Computed properties of W2CoNi (C2/m)

The starting structure is that of NiFe (R-3m), with half of the Ni replaced by Co and Fe replaced by W in one ordered arrangement.

The geometry is from PBEsol (our DFT code, 420 eV cutoff) under symmetry constraints. Single-point runs followed with the hybrid HSE06 (our DFT code). Values from the machine-learned potential MACE-MPA-0 follow a separate relaxation.

Computing times, on virtual CPUs of a shared AMD EPYC server
Method | k-points | One run
PBEsol (our DFT code) | 14×14×8 | 72 s on 1 CPU
r2SCAN (VASP) | 14×14×8 | not given
HSE06 (our DFT code) | 13×13×8 | 52 s on 8 CPUs
HISS (our DFT code) | 13×13×8 | 92 s on 8 CPUs
MACE-MPA-0 | n/a | under 1 s on 1 CPU
PBEsol+DMFT (w2dynamics) | 14×8×14 | not given
One run is the wall time to compute the 4-atom cell from scratch, at fixed geometry with those k-points, plus any analysis of its bands, orbitals and charges, which differs between methods. DMFT's k-points and times are for primitive cells, which can have fewer atoms, and one run covers its bands and all the iterations of its loop.

The properties listed below are for a state with no moment on Co or Ni. HSE06 tends to make a metal's bands too wide and its moments too large, so a GGA is often nearer to measurement. The density of states is a broadened average over interpolated bands, and can be 20% or more from the value at the Fermi level itself.

The crystal is monoclinic (C2/m). Its primitive cell in JSON:
{"lattice_angstrom": [[4.3445, -1.3844, -0.0767], [4.3445, 1.3844, -0.0767], [-0.8598, 0.0, 4.4102]], "species": ["Co", "Ni", "W", "W"], "fractional": [[0.0, 0.0, 0.5], [0.5, 0.5, 0.0], [0.7486, 0.7486, 0.7479], [0.2514, 0.2514, 0.2521]]}

At 0 K, PBEsol finds no imaginary vibration at the zone centre. In PBEsol it is unstable against its elements.

Property | PBEsol | HSE06 | MACE-MPA-0
Formation energy (eV/atom) | 0.258 | n/a | 0.249
Volume per atom (Å³) | 13.22 | n/a | 13.63
Bulk modulus (GPa) | 275 | n/a | 275
Density of states at E_F (states/eV per atom) | 1.05 | 0.64 | n/a
Shear modulus (GPa) | 71 | n/a | 52
Debye temperature from elasticity (K) | 308 | n/a | 264

It has no band gap in PBEsol, and the states at the Fermi level are mainly Co d, W d and Ni d. It has none in HSE06 or HISS either. r2SCAN in our DFT code has no result, as its relaxation didn't settle in 14 steps. The force field EAM has no result, as it relaxes the parent to another structure. Dynamical mean-field theory (PBEsol+DMFT in w2dynamics; U = 7.3 eV and J = 0.88 eV on Co d; U = 8.5 eV and J = 0.93 eV on Ni d) describes the paramagnet at 600 K. Such results depend on U and J. The paramagnet is a Fermi liquid. It has a mass enhancement of 1.5 and no large unscreened d moment.